Relaxed structures: NbRu3

In NbRu3, one Ru atom in 24 was replaced by Pd, Cd or Pb. All runs used one cell of 32 atoms, in which the atoms and the lattice relaxed.

Pd substituting for Ru in NbRu3 (Pm-3m), 1 in 24, relaxed in r2SCAN:
{"group": "P4/mmm", "cell": {"a": 7.751, "c": 7.738}, "sites": [["Nb", "4j", 0.2537, 0.2537, 0], ["Nb", "4k", 0.2496, 0.2496, 0.5], ["Pd", "1a", 0, 0, 0], ["Ru", "1b", 0, 0, 0.5], ["Ru", "1c", 0.5, 0.5, 0], ["Ru", "1d", 0.5, 0.5, 0.5], ["Ru", "2e", 0, 0.5, 0.5], ["Ru", "2f", 0, 0.5, 0], ["Ru", "8s", 0, 0.2509, 0.2516], ["Ru", "8t", 0.2496, 0.5, 0.2499]]}

Pd substituting for Ru in NbRu3 (Pm-3m), 1 in 24, relaxed in PBEsol:
{"group": "P4/mmm", "cell": {"a": 7.712, "c": 7.695}, "sites": [["Nb", "4j", 0.2533, 0.2533, 0], ["Nb", "4k", 0.2497, 0.2497, 0.5], ["Pd", "1a", 0, 0, 0], ["Ru", "1b", 0, 0, 0.5], ["Ru", "1c", 0.5, 0.5, 0], ["Ru", "1d", 0.5, 0.5, 0.5], ["Ru", "2e", 0, 0.5, 0.5], ["Ru", "2f", 0, 0.5, 0], ["Ru", "8s", 0, 0.2509, 0.2516], ["Ru", "8t", 0.2497, 0.5, 0.2499]]}

Pd substituting for Ru in NbRu3 (Pm-3m), 1 in 24, relaxed in HSE06:
{"group": "P4/mmm", "cell": {"a": 7.704, "c": 7.693}, "sites": [["Nb", "4j", 0.2547, 0.2547, 0], ["Nb", "4k", 0.2494, 0.2494, 0.5], ["Pd", "1a", 0, 0, 0], ["Ru", "1b", 0, 0, 0.5], ["Ru", "1c", 0.5, 0.5, 0], ["Ru", "1d", 0.5, 0.5, 0.5], ["Ru", "2e", 0, 0.5, 0.5], ["Ru", "2f", 0, 0.5, 0], ["Ru", "8s", 0, 0.2508, 0.252], ["Ru", "8t", 0.2491, 0.5, 0.25]]}

Cd substituting for Ru in NbRu3 (Pm-3m), 1 in 24, relaxed in r2SCAN:
{"group": "P4/mmm", "cell": {"a": 7.791, "c": 7.723}, "sites": [["Cd", "1a", 0, 0, 0], ["Nb", "4j", 0.2598, 0.2598, 0], ["Nb", "4k", 0.2488, 0.2488, 0.5], ["Ru", "1b", 0, 0, 0.5], ["Ru", "1c", 0.5, 0.5, 0], ["Ru", "1d", 0.5, 0.5, 0.5], ["Ru", "2e", 0, 0.5, 0.5], ["Ru", "2f", 0, 0.5, 0], ["Ru", "8s", 0, 0.2539, 0.2538], ["Ru", "8t", 0.2498, 0.5, 0.2508]]}

Cd substituting for Ru in NbRu3 (Pm-3m), 1 in 24, relaxed in PBEsol:
{"group": "P4/mmm", "cell": {"a": 7.746, "c": 7.688}, "sites": [["Cd", "1a", 0, 0, 0], ["Nb", "4j", 0.259, 0.259, 0], ["Nb", "4k", 0.2491, 0.2491, 0.5], ["Ru", "1b", 0, 0, 0.5], ["Ru", "1c", 0.5, 0.5, 0], ["Ru", "1d", 0.5, 0.5, 0.5], ["Ru", "2e", 0, 0.5, 0.5], ["Ru", "2f", 0, 0.5, 0], ["Ru", "8s", 0, 0.2536, 0.2538], ["Ru", "8t", 0.2498, 0.5, 0.2505]]}

Cd substituting for Ru in NbRu3 (Pm-3m), 1 in 24, relaxed in HSE06:
{"group": "P4/mmm", "cell": {"a": 7.752, "c": 7.667}, "sites": [["Cd", "1a", 0, 0, 0], ["Nb", "4j", 0.2613, 0.2613, 0], ["Nb", "4k", 0.2471, 0.2471, 0.5], ["Ru", "1b", 0, 0, 0.5], ["Ru", "1c", 0.5, 0.5, 0], ["Ru", "1d", 0.5, 0.5, 0.5], ["Ru", "2e", 0, 0.5, 0.5], ["Ru", "2f", 0, 0.5, 0], ["Ru", "8s", 0, 0.2548, 0.2535], ["Ru", "8t", 0.2497, 0.5, 0.2514]]}

Pb substituting for Ru in NbRu3 (Pm-3m), 1 in 24, relaxed in r2SCAN:
{"group": "P4/mmm", "cell": {"a": 7.821, "c": 7.723}, "sites": [["Nb", "4j", 0.2641, 0.2641, 0], ["Nb", "4k", 0.2477, 0.2477, 0.5], ["Pb", "1a", 0, 0, 0], ["Ru", "1b", 0, 0, 0.5], ["Ru", "1c", 0.5, 0.5, 0], ["Ru", "1d", 0.5, 0.5, 0.5], ["Ru", "2e", 0, 0.5, 0.5], ["Ru", "2f", 0, 0.5, 0], ["Ru", "8s", 0, 0.2573, 0.2552], ["Ru", "8t", 0.2502, 0.5, 0.2518]]}

Pb substituting for Ru in NbRu3 (Pm-3m), 1 in 24, relaxed in PBEsol:
{"group": "P4/mmm", "cell": {"a": 7.776, "c": 7.689}, "sites": [["Nb", "4j", 0.2633, 0.2633, 0], ["Nb", "4k", 0.2483, 0.2483, 0.5], ["Pb", "1a", 0, 0, 0], ["Ru", "1b", 0, 0, 0.5], ["Ru", "1c", 0.5, 0.5, 0], ["Ru", "1d", 0.5, 0.5, 0.5], ["Ru", "2e", 0, 0.5, 0.5], ["Ru", "2f", 0, 0.5, 0], ["Ru", "8s", 0, 0.257, 0.2554], ["Ru", "8t", 0.2501, 0.5, 0.2515]]}

Pb substituting for Ru in NbRu3 (Pm-3m), 1 in 24, relaxed in HSE06:
{"group": "P4/mmm", "cell": {"a": 7.783, "c": 7.661}, "sites": [["Nb", "4j", 0.2654, 0.2654, 0], ["Nb", "4k", 0.246, 0.246, 0.5], ["Pb", "1a", 0, 0, 0], ["Ru", "1b", 0, 0, 0.5], ["Ru", "1c", 0.5, 0.5, 0], ["Ru", "1d", 0.5, 0.5, 0.5], ["Ru", "2e", 0, 0.5, 0.5], ["Ru", "2f", 0, 0.5, 0], ["Ru", "8s", 0, 0.258, 0.2545], ["Ru", "8t", 0.2505, 0.5, 0.2522]]}

Pb substituting for Ru in NbRu3 (Pm-3m), 1 in 24, relaxed in HISS:
{"group": "P4/mmm", "cell": {"a": 7.797, "c": 7.572}, "sites": [["Nb", "4j", 0.2666, 0.2666, 0], ["Nb", "4k", 0.2438, 0.2438, 0.5], ["Pb", "1a", 0, 0, 0], ["Ru", "1b", 0, 0, 0.5], ["Ru", "1c", 0.5, 0.5, 0], ["Ru", "1d", 0.5, 0.5, 0.5], ["Ru", "2e", 0, 0.5, 0.5], ["Ru", "2f", 0, 0.5, 0], ["Ru", "8s", 0, 0.2586, 0.253], ["Ru", "8t", 0.2517, 0.5, 0.2542]]}
